Relaxed structures: RhCo

In RhCo, every Rh atom was replaced by Cu or Pd. Each began in the structure of RhCo, and the atoms and the lattice relaxed within its symmetry.

CuCo (P-3m1), held on the lattice of RhCo, spin-polarized, relaxed in PBE (GPAW):
{"group": "P-3m1", "cell": {"a": 2.653, "c": 8.388}, "sites": [["Co", "2d", "1/3", "2/3", 0.3858], ["Cu", "2d", "1/3", "2/3", 0.8705]]}
